Relaxed structures from a DFT study of interstitial Ru in Sb2Te3 (R-3m)

They can include metastable forms and reference structures, such as a clean host or a free molecule. Learned potentials proposed many of the starting structures, and made any amorphous part.

A periodic cell (RuSb20Te30), relaxed in r2SCAN+rVV10:
51
Lattice="10.7161 -3.7122 0 -4.2864 2.4748 -10.3073 0 14.8487 0" pbc="T T T"
Te 4.332 9.829 -10.278
Te 2.178 13.613 -10.264
Te -2.087 13.563 -10.249
Te -0.045 9.919 -9.875
Sb 6.391 1.225 -8.379
Sb 2.134 1.229 -8.346
Sb 0.009 4.938 -8.345
Sb -2.214 8.648 -8.276
Sb 2.182 8.641 -8.306
Sb 6.478 8.622 -8.254
Sb 4.336 12.352 -8.333
Sb -2.11 16.099 -8.304
Sb 4.265 4.925 -8.247
Sb 0.049 12.445 -8.189
Te -2.185 3.762 -6.663
Te 4.307 -0.003 -6.626
Te 2.083 3.732 -6.634
Te 6.277 3.693 -6.567
Te -0.038 7.417 -6.638
Te 4.349 7.419 -6.557
Te 2.224 11.132 -6.584
Te 6.443 11.132 -6.609
Te -2.09 11.138 -6.512
Te 0.006 15.017 -6.517
Te 4.325 2.225 -3.833
Te 4.278 9.716 -3.752
Te -0.154 9.945 -3.847
Te 8.7 9.917 -3.765
Te 6.498 -1.349 -3.69
Te 0.061 2.512 -3.682
Te 8.579 2.466 -3.717
Te 2.152 6.206 -3.702
Te 6.35 6.256 -3.713
Te 2.226 13.522 -3.706
Sb 8.502 4.971 -2.089
Ru 4.263 7.442 -2.122
Sb -0.006 12.377 -2.09
Sb 8.648 -2.497 -2.023
Sb 2.191 1.19 -2.04
Sb 6.422 1.175 -2.04
Sb 4.223 4.814 -1.983
Sb 0.017 4.992 -1.969
Sb 4.321 12.249 -1.995
Sb 2.018 8.764 -1.909
Sb 6.538 8.648 -1.786
Te 6.389 3.772 -0.084
Te 4.305 -0.04 -0.022
Te 8.564 0.01 -0.021
Te 2.139 3.756 -0.033
Te -0.003 7.435 -0.014
Te 0.043 14.817 -0.006

A periodic cell (RuSb20Te30, charge -2), relaxed in r2SCAN+rVV10:
51
Lattice="10.7161 -3.7122 0 -4.2864 2.4748 -10.3073 0 14.8487 0" pbc="T T T"
Ru 4.584 7.606 -8.957
Sb 6.409 1.266 -8.445
Sb -2.156 16.092 -8.408
Sb 2.071 1.23 -8.331
Sb 0.012 4.899 -8.345
Sb 0.013 12.315 -8.318
Sb 4.289 12.387 -8.346
Sb 4.328 5.047 -8.218
Sb -2.103 8.607 -8.249
Sb 6.634 8.817 -8.178
Sb 2.269 8.65 -8.115
Te 4.243 0.037 -6.704
Te -2.17 3.698 -6.733
Te -0.097 14.827 -6.66
Te 1.989 3.629 -6.586
Te 6.46 3.689 -6.605
Te -0.112 7.278 -6.567
Te -2.097 11.06 -6.513
Te 2.163 11.273 -6.546
Te 6.38 11.345 -6.525
Te 4.116 7.373 -6.3
Te 6.424 6.135 -3.761
Te 0.055 9.846 -3.802
Te 6.418 -1.191 -3.697
Te -0.041 2.43 -3.696
Te 8.597 2.414 -3.747
Te 4.289 2.486 -3.702
Te 8.548 9.841 -3.723
Te 4.288 9.868 -3.742
Te 2.161 13.635 -3.735
Te 2.134 6.12 -3.639
Sb 8.667 4.965 -2.069
Sb -0.012 12.34 -2.09
Sb 8.518 -2.422 -1.974
Sb 2.104 1.235 -1.991
Sb 6.436 1.292 -2.028
Sb -0.047 4.93 -1.98
Sb 4.326 4.963 -2.01
Sb 2.208 8.638 -1.951
Sb 6.409 8.635 -2.032
Sb 4.234 12.344 -2.002
Te 0.031 7.418 -0.099
Te 8.584 7.425 -0.134
Te 2.15 11.128 -0.085
Te 10.684 11.119 -0.063
Te 4.261 -0.007 -0.044
Te 8.526 -0.022 -0.036
Te 2.13 3.717 -0.014
Te 6.523 3.76 -0.011
Te 4.268 7.413 -0.039
Te 6.384 11.093 -0.031

A periodic cell (RuSb38Te57, charge -2), relaxed in r2SCAN+rVV10:
96
Lattice="-4.2864 9.8991 -10.3073 -15.0026 3.7122 0 -4.2864 12.3739 10.3073" pbc="T T T"
Sb -8.581 12.365 -8.402
Sb -17.16 12.405 -8.309
Sb -12.867 12.392 -8.333
Te -4.301 7.373 -6.697
Te -15.008 11.147 -6.66
Te -10.7 11.134 -6.686
Te -6.44 11.113 -6.725
Te -8.593 14.842 -6.7
Te -12.735 14.856 -6.569
Te -17.313 14.711 -6.545
Te -10.704 6.167 -3.727
Te -12.886 9.919 -3.732
Te -8.511 9.92 -3.731
Te -4.268 9.885 -3.656
Te -15.023 13.608 -3.652
Te -10.701 13.596 -3.661
Te -6.407 13.575 -3.658
Te -8.541 17.308 -3.652
Te -6.408 6.192 -3.649
Te -17.103 9.889 -3.608
Te -17.128 17.311 -3.627
Te -12.824 17.298 -3.64
Sb -10.627 8.708 -2.071
Sb -8.572 4.995 -1.97
Sb -14.9 8.678 -1.951
Sb -6.369 8.669 -1.995
Sb -12.848 12.349 -1.99
Sb -8.537 12.362 -1.982
Sb -15.013 16.086 -1.973
Sb -10.668 16.071 -1.977
Sb -6.368 16.102 -1.994
Sb -17.161 19.785 -1.992
Sb -12.844 19.801 -1.988
Sb -8.522 19.835 -1.971
Sb -12.786 5.035 -1.949
Sb -4.233 4.973 -1.934
Sb -17.049 12.334 -1.888
Sb -19.342 16.004 -1.934
Te -8.58 7.464 -0.075
Te -10.709 11.121 -0.086
Te -6.347 11.165 -0.053
Te -10.708 3.737 -0.008
Te -2.111 3.707 -0.013
Te -6.444 3.756 0.01
Te -4.283 7.436 0.012
Te -12.732 7.49 0.019
Te -14.959 11.113 -0.006
Te -17.113 14.833 0.029
Te -12.83 14.823 0.002
Te -8.544 14.81 0.001
Te -10.694 18.539 -0.027
Te -19.262 18.559 0.003
Te -14.981 18.566 -0.022
Te -21.414 22.263 -0.027
Te -17.13 22.29 0.008
Te -12.848 22.271 -0.028
Ru -10.421 8.853 1.449
Sb -10.686 13.608 1.95
Sb -12.864 17.309 1.914
Sb -8.577 17.31 1.926
Sb -19.288 21.035 1.929
Sb -15.001 21.03 1.94
Sb -10.712 21.014 1.91
Sb -14.983 6.179 2.03
Sb -6.421 6.202 1.979
Sb -17.108 9.835 1.991
Sb -4.245 9.876 2.01
Sb -14.963 13.588 1.975
Sb -6.424 13.629 1.975
Sb -17.144 17.31 1.954
Sb -8.31 10.037 2.088
Sb -10.65 6.318 2.219
Sb -12.71 9.896 2.264
Te -14.982 16.07 3.628
Te -10.701 16.08 3.608
Te -6.412 16.091 3.636
Te -17.137 19.807 3.631
Te -12.839 19.793 3.61
Te -17.105 12.347 3.662
Te -8.55 12.458 3.747
Te -19.252 16.092 3.659
Te -15.186 8.526 3.766
Te -6.343 8.622 3.78
Te -12.765 12.487 3.753
Te -10.869 8.559 4.081
Te -6.392 11.144 6.643
Te -14.99 11.12 6.65
Te -10.693 11.173 6.665
Te -17.108 14.888 6.683
Te -12.85 14.882 6.666
Te -8.552 14.877 6.668
Te -19.25 18.578 6.652
Sb -6.368 13.626 8.333
Sb -10.691 13.652 8.33
Sb -14.975 13.722 8.417
Te -19.264 16.091 10.277

A periodic cell (RuSb38Te57, charge -1, atomic moments summing to 0.7 μB), relaxed in r2SCAN+rVV10:
96
Lattice="-4.2864 9.8991 -10.3073 -15.0026 3.7122 0 -4.2864 12.3739 10.3073" pbc="T T T"
Te -19.271 13.603 -10.257
Sb -17.156 12.374 -8.307
Sb -8.57 12.402 -8.308
Sb -12.867 12.359 -8.06
Te -4.282 7.422 -6.645
Te -6.424 11.129 -6.634
Te -17.145 14.835 -6.622
Te -8.535 14.874 -6.63
Te -15.048 11.096 -6.47
Te -10.702 11.133 -6.509
Te -12.843 14.868 -6.516
Ru -12.906 12.349 -5.347
Te -10.854 13.531 -3.769
Te -12.867 10.078 -3.717
Te -14.843 13.499 -3.742
Te -10.712 6.207 -3.607
Te -6.423 6.179 -3.599
Te -17.194 9.863 -3.621
Te -8.55 9.893 -3.614
Te -4.288 9.894 -3.62
Te -6.422 13.609 -3.623
Te -17.13 17.315 -3.62
Te -8.574 17.326 -3.615
Te -12.864 17.36 -3.611
Sb -15.04 8.666 -1.998
Sb -10.682 8.681 -1.962
Sb -17.118 12.344 -2.003
Sb -8.576 12.387 -1.981
Sb -14.991 16.127 -1.977
Sb -10.741 16.081 -1.973
Sb -12.798 4.945 -1.887
Sb -8.558 4.949 -1.918
Sb -4.345 4.911 -1.868
Sb -6.423 8.669 -1.917
Sb -12.846 12.377 -1.858
Sb -19.249 16.099 -1.942
Sb -6.427 16.095 -1.928
Sb -12.835 19.83 -1.915
Sb -8.533 19.795 -1.924
Sb -17.14 19.867 -1.89
Te -10.725 3.708 0.011
Te -6.45 3.698 0.043
Te -2.132 3.709 0.029
Te -8.591 7.431 0.01
Te -4.276 7.422 0.038
Te -14.989 11.135 0.021
Te -10.693 11.134 0.041
Te -6.449 11.15 0.01
Te -17.147 14.825 0.024
Te -8.578 14.847 0.018
Te -12.85 14.864 0.038
Te -15.005 18.548 0.034
Te -10.711 18.535 0.02
Te -19.287 18.569 0.036
Te -21.423 22.266 0.033
Te -17.15 22.256 0.025
Te -12.856 22.292 0.043
Te -12.843 7.414 0.054
Sb -15.008 6.17 1.998
Sb -10.767 6.16 1.984
Sb -6.383 6.189 1.956
Sb -17.126 9.909 2.01
Sb -12.866 9.892 1.986
Sb -8.597 9.887 2.003
Sb -4.319 9.931 1.956
Sb -15.021 13.591 1.984
Sb -10.739 13.599 1.986
Sb -6.465 13.612 1.978
Sb -17.171 17.276 1.985
Sb -12.862 17.282 2.003
Sb -8.567 17.302 1.976
Sb -15.021 20.95 1.97
Sb -19.263 21 2.012
Sb -10.733 21.006 1.975
Te -6.429 8.649 3.65
Te -10.722 8.629 3.672
Te -14.99 8.665 3.683
Te -17.146 12.377 3.663
Te -12.857 12.37 3.675
Te -8.577 12.373 3.678
Te -19.302 16.087 3.672
Te -15.012 16.066 3.677
Te -10.707 16.081 3.677
Te -6.431 16.072 3.667
Te -17.142 19.764 3.683
Te -12.867 19.771 3.654
Te -14.995 11.138 6.7
Te -10.702 11.144 6.703
Te -6.422 11.129 6.693
Te -12.85 14.844 6.699
Te -8.568 14.845 6.712
Te -17.132 14.851 6.702
Te -19.301 18.569 6.679
Sb -14.979 13.618 8.385
Sb -10.698 13.611 8.384
Sb -6.4 13.601 8.372

A periodic cell (RuSb38Te57, charge -1, atomic moments summing to 0.7 μB), relaxed in r2SCAN+rVV10:
96
Lattice="-4.2864 9.8991 -10.3073 -15.0026 3.7122 0 -4.2864 12.3739 10.3073" pbc="T T T"
Te -4.296 9.897 -10.28
Sb -17.107 12.401 -8.305
Sb -12.893 12.371 -8.297
Sb -8.591 12.378 -8.332
Te -4.289 7.335 -6.675
Te -17.159 14.865 -6.653
Te -12.813 14.901 -6.685
Te -8.567 14.854 -6.661
Te -10.717 11.135 -6.647
Te -6.442 11.143 -6.65
Te -14.99 11.215 -6.605
Te -4.122 9.725 -4.184
Te -17.182 9.626 -3.812
Te -14.799 13.79 -3.757
Te -6.423 6.189 -3.688
Te -12.874 9.91 -3.657
Te -8.606 9.932 -3.738
Te -6.462 13.609 -3.707
Te -17.143 17.307 -3.668
Te -10.729 6.185 -3.642
Te -10.686 13.6 -3.614
Te -12.866 17.343 -3.57
Te -8.583 17.326 -3.621
Sb -17.144 12.369 -2.446
Sb -8.537 4.972 -1.961
Sb -4.282 4.988 -1.951
Sb -15.024 8.652 -1.993
Sb -10.724 8.677 -1.986
Sb -6.564 8.656 -2.029
Sb -12.852 12.407 -1.973
Sb -8.546 12.374 -1.979
Sb -6.435 16.114 -1.959
Sb -19.328 16.188 -2.003
Sb -12.837 4.959 -1.94
Sb -15.019 16.088 -1.925
Sb -10.713 16.098 -1.917
Sb -17.146 19.8 -1.948
Sb -12.862 19.81 -1.918
Sb -8.56 19.815 -1.924
Ru -4.339 9.895 -1.567
Te -10.713 3.712 0.02
Te -6.431 3.735 0
Te -2.155 3.739 0.008
Te -12.867 7.432 -0.012
Te -4.257 7.551 -0.007
Te -10.703 11.134 -0.002
Te -15.024 11.153 0.002
Te -17.226 14.769 -0.015
Te -12.881 14.844 0.017
Te -8.558 14.794 -0.011
Te -15.034 18.558 0.041
Te -10.725 18.554 0.021
Te -21.438 22.273 0.006
Te -17.163 22.267 0.03
Te -12.876 22.278 0.039
Te -8.633 7.402 0.057
Te -6.365 11.057 0.057
Te -19.311 18.619 0.087
Sb -6.425 6.212 1.947
Sb -10.669 6.254 1.914
Sb -12.953 9.944 1.871
Sb -8.591 17.28 1.948
Sb -14.992 6.171 1.983
Sb -17.149 9.916 1.964
Sb -8.629 9.889 2.032
Sb -15.064 13.576 1.968
Sb -10.755 13.597 1.967
Sb -6.456 13.56 1.972
Sb -17.202 17.265 1.969
Sb -12.906 17.308 1.99
Sb -19.312 20.971 1.953
Sb -15.037 21.013 1.991
Sb -10.726 21.022 1.989
Sb -4.327 9.873 2.14
Te -15.003 8.685 3.63
Te -10.733 8.661 3.647
Te -12.889 12.375 3.629
Te -6.448 16.016 3.634
Te -10.726 16.076 3.648
Te -17.178 19.759 3.65
Te -6.461 8.637 3.734
Te -17.107 12.339 3.739
Te -8.608 12.375 3.681
Te -19.308 16.102 3.735
Te -15.03 16.068 3.66
Te -12.882 19.788 3.669
Te -14.999 11.14 6.684
Te -10.729 11.134 6.696
Te -6.447 11.145 6.705
Te -17.144 14.846 6.688
Te -12.862 14.853 6.679
Te -8.596 14.862 6.718
Te -19.288 18.542 6.698
Sb -14.984 13.632 8.378
Sb -10.714 13.627 8.381
Sb -6.432 13.619 8.404

A periodic cell (RuSb20Te30, charge -1, atomic moments summing to 0.8 μB), relaxed in r2SCAN+rVV10:
51
Lattice="10.7161 -3.7122 0 -4.2864 2.4748 -10.3073 0 14.8487 0" pbc="T T T"
Te 0.026 2.477 -10.289
Te 4.297 2.465 -10.275
Te 2.159 6.196 -10.297
Te -2.099 13.596 -10.26
Te 0.048 9.896 -10.233
Te 4.323 9.913 -10.243
Te 6.454 13.585 -10.232
Te 2.188 13.645 -10.122
Sb 4.31 4.839 -8.366
Sb -2.075 8.627 -8.425
Sb 6.398 8.64 -8.355
Sb 2.129 1.248 -8.253
Sb 6.426 1.265 -8.307
Sb 0.013 4.929 -8.28
Sb 2.196 8.637 -8.309
Sb 0.014 12.36 -8.291
Sb 4.227 12.448 -8.258
Sb -2.152 16.12 -8.301
Te -2.101 10.979 -6.664
Te -2.16 3.736 -6.582
Te 6.429 3.709 -6.63
Te 2.143 3.779 -6.567
Te 0.033 7.393 -6.636
Te 4.332 7.413 -6.635
Te 2.127 11.129 -6.592
Te 6.501 11.091 -6.578
Te 4.272 0.067 -6.542
Te 0.042 14.895 -6.544
Te -1.645 13.126 -4.26
Ru 6.978 10.751 -3.945
Te 6.413 -1.322 -3.72
Te -0.001 2.408 -3.697
Te 4.319 9.992 -3.728
Te 4.313 2.491 -3.632
Te 8.575 2.472 -3.637
Te 2.179 6.223 -3.634
Te 6.473 6.227 -3.633
Te 0.084 9.837 -3.58
Te 2.199 13.564 -3.617
Sb 8.382 12.125 -2.205
Sb 6.485 8.946 -2.137
Sb -0.058 4.872 -1.979
Sb 4.292 5.032 -1.961
Sb 2.076 1.27 -1.946
Sb 6.377 1.323 -1.914
Sb 8.543 4.999 -1.942
Sb 0.03 12.355 -1.903
Sb 4.222 12.433 -1.904
Sb 2.106 8.615 -1.845
Te 2.152 3.659 -0.017
Te 0.023 7.373 -0.003

A periodic cell (RuSb38Te57, charge -1, atomic moments summing to 0.8 μB), relaxed in r2SCAN+rVV10:
96
Lattice="-4.2864 9.8991 -10.3073 -15.0026 3.7122 0 -4.2864 12.3739 10.3073" pbc="T T T"
Sb -17.146 12.256 -8.403
Sb -8.545 12.298 -8.36
Sb -12.864 12.348 -8.347
Te -6.383 11.01 -6.724
Te -14.991 11.11 -6.67
Te -10.687 11.13 -6.657
Te -17.124 14.837 -6.651
Te -12.86 14.827 -6.662
Te -4.274 7.436 -6.645
Te -8.492 14.779 -6.634
Te -5.912 13.19 -4.278
Ru -8.024 14.498 -3.977
Te -10.715 13.746 -3.74
Te -8.665 17.267 -3.729
Te -10.661 6.194 -3.628
Te -6.401 6.196 -3.612
Te -17.117 9.896 -3.63
Te -12.811 9.906 -3.618
Te -8.528 9.944 -3.629
Te -4.213 9.855 -3.594
Te -14.966 13.577 -3.59
Te -17.091 17.296 -3.604
Te -12.868 17.327 -3.61
Sb -8.527 12.688 -2.18
Sb -6.669 15.872 -2.241
Sb -8.533 4.93 -1.953
Sb -12.789 4.965 -1.968
Sb -14.959 8.64 -1.958
Sb -10.63 8.732 -1.977
Sb -17.189 19.793 -1.959
Sb -4.253 4.961 -1.934
Sb -6.417 8.693 -1.931
Sb -17.117 12.345 -1.922
Sb -19.243 16.068 -1.949
Sb -14.987 16.072 -1.911
Sb -10.797 16.137 -1.897
Sb -12.874 19.824 -1.949
Sb -8.582 19.867 -1.873
Sb -12.88 12.348 -1.849
Te -10.694 3.692 0.004
Te -6.395 3.692 0.016
Te -2.106 3.717 0.007
Te -12.824 7.414 0
Te -8.526 7.406 0.038
Te -4.255 7.407 0.035
Te -14.928 11.127 0
Te -10.655 11.15 0.036
Te -6.407 11.171 0.017
Te -17.105 14.822 0.038
Te -12.829 14.828 0.023
Te -19.299 18.541 0.017
Te -10.71 18.522 -0.014
Te -14.989 18.553 0.017
Te -21.431 22.241 0.041
Te -17.138 22.256 0.008
Te -12.846 22.255 -0.007
Te -8.604 14.868 0.122
Sb -12.727 9.944 1.902
Sb -4.332 9.923 1.922
Sb -17.225 17.336 1.911
Sb -10.716 20.963 1.937
Sb -10.743 6.138 1.98
Sb -14.917 6.208 1.977
Sb -6.455 6.185 1.962
Sb -17.078 9.882 2.013
Sb -8.559 9.887 1.985
Sb -10.697 13.612 2.021
Sb -6.462 13.607 1.986
Sb -12.9 17.297 2.022
Sb -8.592 17.284 2.011
Sb -19.308 21.008 1.952
Sb -15.023 21.007 1.972
Sb -15.014 13.61 2.069
Te -14.905 8.679 3.639
Te -10.668 8.653 3.648
Te -6.403 8.652 3.649
Te -19.277 16.081 3.648
Te -12.835 12.331 3.699
Te -17.113 12.358 3.677
Te -8.548 12.356 3.692
Te -14.995 16.083 3.688
Te -10.71 16.092 3.709
Te -6.414 16.096 3.681
Te -17.133 19.787 3.652
Te -12.841 19.783 3.653
Te -15.021 11.105 6.655
Te -10.722 11.128 6.673
Te -6.405 11.144 6.7
Te -17.142 14.837 6.694
Te -12.858 14.827 6.681
Te -8.562 14.854 6.667
Te -19.26 18.556 6.662
Sb -15.025 13.543 8.34
Sb -10.71 13.613 8.344
Sb -6.418 13.64 8.348
Te -19.268 16.066 10.277

A periodic cell (RuSb38Te57, charge +1, atomic moments summing to 0.7 μB), relaxed in r2SCAN+rVV10:
96
Lattice="-4.2864 9.8991 -10.3073 -15.0026 3.7122 0 -4.2864 12.3739 10.3073" pbc="T T T"
Te -4.292 9.896 -10.292
Sb -12.881 12.305 -8.346
Sb -8.58 12.348 -8.306
Sb -17.192 12.357 -8.342
Te -15.011 11.129 -6.655
Te -17.141 14.826 -6.667
Te -12.865 14.824 -6.657
Te -8.6 14.857 -6.667
Te -4.278 7.408 -6.626
Te -10.713 11.129 -6.637
Te -6.411 11.148 -6.631
Te -8.579 9.889 -3.657
Te -15.031 13.63 -3.656
Te -17.201 17.293 -3.656
Te -12.86 17.541 -3.689
Te -10.729 6.178 -3.638
Te -6.435 6.187 -3.634
Te -17.139 9.908 -3.626
Te -12.857 9.92 -3.632
Te -4.296 9.891 -3.63
Te -10.726 13.637 -3.633
Te -6.43 13.607 -3.63
Te -8.527 17.308 -3.619
Sb -15.1 16.094 -2.058
Sb -6.437 8.647 -1.966
Sb -10.706 8.665 -1.971
Sb -17.149 12.381 -1.972
Sb -8.589 12.37 -1.971
Sb -17.138 19.724 -1.989
Sb -8.521 19.796 -1.954
Sb -12.85 4.966 -1.94
Sb -8.566 5.011 -1.911
Sb -4.258 5.014 -1.925
Sb -14.958 8.676 -1.941
Sb -12.804 12.38 -1.91
Sb -19.39 16.028 -1.885
Sb -10.602 16.109 -1.936
Sb -6.413 16.067 -1.928
Sb -12.821 19.809 -1.791
Te -10.711 3.708 0.031
Te -6.431 3.705 0.013
Te -2.143 3.701 -0.009
Te -12.854 7.426 0.006
Te -8.582 7.398 -0.019
Te -4.293 7.45 0.013
Te -14.992 11.142 0.031
Te -10.73 11.136 -0.024
Te -6.456 11.137 -0.014
Te -17.145 14.88 -0.001
Te -8.597 14.855 -0.042
Te -19.26 18.535 0.027
Te -17.134 22.247 0.017
Te -21.448 22.279 -0.011
Te -12.834 14.845 0.067
Te -14.991 18.536 0.06
Te -10.688 18.55 0.065
Te -12.851 22.313 0.068
Sb -10.819 13.582 1.937
Sb -10.708 6.124 1.953
Sb -6.497 6.129 1.965
Sb -14.997 6.167 1.962
Sb -17.192 9.895 1.968
Sb -12.916 9.919 1.956
Sb -4.275 9.939 1.952
Sb -15.004 13.623 1.965
Sb -6.337 13.591 1.982
Sb -17.092 17.345 2.018
Sb -12.839 17.32 2.012
Sb -8.584 17.3 2.002
Sb -14.993 21.025 1.983
Sb -10.724 21.032 2.009
Sb -19.275 21.056 1.963
Sb -8.612 9.878 2.24
Te -15.012 8.669 3.633
Te -17.168 12.384 3.637
Te -6.407 16.06 3.646
Te -12.877 12.374 3.654
Te -10.701 16.047 3.671
Te -19.264 16.099 3.674
Te -14.989 16.076 3.692
Te -17.153 19.815 3.672
Te -12.851 19.806 3.69
Te -10.772 8.623 3.795
Te -6.402 8.67 3.792
Te -8.555 12.359 3.778
Ru -8.605 9.865 4.979
Te -10.543 11.01 6.611
Te -6.57 11.068 6.614
Te -14.978 11.111 6.682
Te -17.129 14.839 6.691
Te -12.824 14.823 6.67
Te -8.56 14.903 6.695
Te -19.3 18.567 6.69
Sb -14.929 13.603 8.342
Sb -10.652 13.668 8.316
Sb -6.433 13.655 8.367

A periodic cell (RuSb20Te30, charge +1, atomic moments summing to 0.7 μB), relaxed in r2SCAN+rVV10:
51
Lattice="10.7161 -3.7122 0 -4.2864 2.4748 -10.3073 0 14.8487 0" pbc="T T T"
Te 6.42 -1.231 -10.291
Te 0.01 2.466 -10.278
Te 4.257 2.601 -10.257
Te -2.097 6.151 -10.276
Te 0.013 9.847 -10.266
Te -2.151 13.548 -10.283
Te 2.147 13.623 -10.27
Te 6.363 6.137 -10.193
Te 4.306 9.961 -10.229
Sb -2.071 16.054 -8.434
Sb 6.416 1.238 -8.326
Sb 2.143 1.27 -8.282
Sb -0.014 4.873 -8.297
Sb 2.166 8.604 -8.278
Sb 6.445 8.67 -8.258
Sb 0.045 12.325 -8.329
Sb 4.348 12.341 -8.278
Sb -2.117 8.647 -8.229
Sb 4.298 4.966 -8.065
Te -2.182 3.67 -6.658
Te -0.007 14.852 -6.65
Te 4.275 0.066 -6.584
Te 0 7.416 -6.58
Te -2.137 11.149 -6.587
Te 2.142 11.09 -6.619
Te 6.447 11.121 -6.575
Te 2.067 3.695 -6.479
Te 6.438 3.73 -6.513
Te 4.266 7.459 -6.475
Te 8.529 2.237 -4.108
Te 6.463 -1.534 -3.848
Te 4.186 2.566 -3.796
Te -0.02 2.468 -3.679
Te 6.483 6.113 -3.669
Te 2.195 6.187 -3.701
Te 0.024 9.832 -3.685
Te 2.172 13.578 -3.686
Te 4.29 9.848 -3.613
Te 8.601 9.879 -3.61
Sb 6.456 1.159 -2.392
Sb 8.572 -2.474 -1.969
Sb 2.179 1.238 -2.005
Sb 0.182 4.89 -2.021
Sb 4.38 4.908 -1.96
Sb 2.135 8.644 -1.951
Sb 0.034 12.364 -1.959
Sb 4.318 12.351 -1.982
Sb 8.632 5.033 -1.948
Sb 6.449 8.669 -1.891
Ru 8.642 2.412 -1.474
Te 6.498 3.574 -0.04

A periodic cell (RuSb20Te30, charge +1, atomic moments summing to 0.7 μB), relaxed in r2SCAN+rVV10:
51
Lattice="10.7161 -3.7122 0 -4.2864 2.4748 -10.3073 0 14.8487 0" pbc="T T T"
Te 0.001 9.909 -10.306
Te 6.432 -1.118 -10.229
Te 4.204 9.919 -9.979
Sb 2.139 1.278 -8.372
Sb 0.006 4.96 -8.427
Sb 4.319 4.968 -8.378
Sb -2.11 8.705 -8.376
Sb 2.043 8.633 -8.34
Sb 6.419 8.652 -8.321
Sb -2.151 16.13 -8.31
Sb 0.056 12.386 -8.235
Sb 4.282 12.425 -8.219
Sb 6.38 1.285 -8.145
Te 2.11 3.762 -6.706
Te 4.255 7.428 -6.653
Te -2.141 3.738 -6.568
Te 6.386 3.812 -6.598
Te -0.129 7.404 -6.644
Te -2.107 11.14 -6.618
Te 2.131 11.165 -6.554
Te 6.443 11.155 -6.598
Te -0.027 14.922 -6.63
Te 4.201 0.138 -6.497
Te 8.591 2.226 -3.901
Te 4.164 9.983 -3.862
Te 2.177 6.178 -3.755
Te 8.571 9.767 -3.827
Te -0.055 9.884 -3.845
Te 6.464 -1.314 -3.723
Te 0.057 2.409 -3.711
Te 4.327 2.51 -3.719
Te 6.554 6.269 -3.689
Te 2.161 13.592 -3.742
Ru 8.861 7.54 -2.223
Sb 2.072 8.717 -2.206
Sb 6.481 1.209 -2.059
Sb -0.017 4.926 -2.083
Sb 8.65 4.868 -2.089
Sb 6.439 8.755 -2.057
Sb 4.294 12.368 -2.055
Sb 8.59 -2.532 -2.028
Sb 2.207 1.28 -2.045
Sb 4.273 4.987 -1.919
Sb 0.255 12.565 -1.663
Te 2.121 3.745 -0.082
Te -0.004 7.491 -0.067
Te 4.305 -0.011 -0.031
Te 8.601 -0.006 -0.049
Te 6.439 3.759 -0.022
Te 2.159 11.102 -0.004
Te 6.442 11.106 -0.018

A periodic cell (RuSb38Te57, charge -1, atomic moments summing to 0.8 μB), relaxed in r2SCAN+rVV10:
96
Lattice="-4.2864 9.8991 -10.3073 -15.0026 3.7122 0 -4.2864 12.3739 10.3073" pbc="T T T"
Sb -17.132 12.267 -8.381
Sb -8.53 12.306 -8.344
Sb -12.85 12.354 -8.322
Te -6.387 11.017 -6.685
Te -4.274 7.44 -6.604
Te -14.987 11.118 -6.623
Te -10.682 11.129 -6.615
Te -17.117 14.843 -6.609
Te -12.858 14.831 -6.621
Te -8.485 14.782 -6.61
Te -5.905 13.241 -4.289
Ru -8.014 14.52 -3.967
Te -10.704 13.707 -3.759
Te -8.665 17.263 -3.756
Te -10.664 6.196 -3.668
Te -6.398 6.192 -3.651
Te -17.115 9.89 -3.668
Te -12.814 9.917 -3.66
Te -8.52 9.91 -3.689
Te -12.869 17.314 -3.651
Te -4.223 9.867 -3.633
Te -14.975 13.579 -3.632
Te -17.089 17.29 -3.643
Sb -8.516 12.668 -2.206
Sb -6.671 15.898 -2.219
Sb -8.545 4.924 -1.973
Sb -12.804 4.959 -1.988
Sb -4.261 4.954 -1.951
Sb -14.968 8.64 -1.973
Sb -10.645 8.736 -2.011
Sb -17.133 12.347 -1.951
Sb -19.256 16.062 -1.964
Sb -17.2 19.786 -1.98
Sb -12.879 19.811 -1.967
Sb -6.426 8.681 -1.949
Sb -12.895 12.357 -1.866
Sb -14.999 16.07 -1.929
Sb -10.804 16.123 -1.911
Sb -8.6 19.858 -1.891
Te -10.694 3.689 0.006
Te -6.397 3.694 0.015
Te -2.1 3.71 0.002
Te -12.816 7.416 0.001
Te -8.532 7.412 0.035
Te -4.256 7.408 0.031
Te -14.935 11.128 -0.004
Te -10.649 11.158 0.031
Te -6.401 11.159 0.028
Te -17.106 14.823 0.043
Te -12.835 14.826 0.03
Te -19.296 18.542 0.027
Te -10.71 18.52 -0.016
Te -14.987 18.551 0.018
Te -17.139 22.256 0.012
Te -12.841 22.252 -0.012
Te -8.599 14.859 0.119
Te -21.433 22.251 0.055
Sb -4.328 9.933 1.938
Sb -12.72 9.956 1.922
Sb -17.218 17.344 1.928
Sb -10.728 6.144 2.002
Sb -14.907 6.198 1.992
Sb -6.456 6.199 1.966
Sb -17.07 9.894 2.029
Sb -8.557 9.898 2.001
Sb -10.697 13.616 2.037
Sb -6.459 13.614 2.004
Sb -12.897 17.306 2.043
Sb -8.582 17.286 2.025
Sb -19.299 21.018 1.981
Sb -15.015 21.016 1.99
Sb -10.704 20.967 1.956
Sb -15.004 13.616 2.089
Te -14.889 8.678 3.643
Te -10.671 8.659 3.685
Te -6.412 8.65 3.681
Te -12.835 12.338 3.737
Te -17.117 12.351 3.72
Te -8.556 12.36 3.731
Te -19.28 16.083 3.683
Te -14.995 16.081 3.73
Te -10.712 16.082 3.743
Te -6.419 16.092 3.718
Te -17.137 19.791 3.689
Te -12.847 19.781 3.69
Te -15.019 11.083 6.607
Te -10.716 11.121 6.636
Te -17.144 14.826 6.649
Te -12.859 14.821 6.639
Te -8.562 14.853 6.633
Te -19.256 18.553 6.623
Te -6.404 11.136 6.655
Sb -15.038 13.533 8.314
Sb -10.721 13.603 8.327
Sb -6.427 13.634 8.328
Te -19.266 16.062 10.278
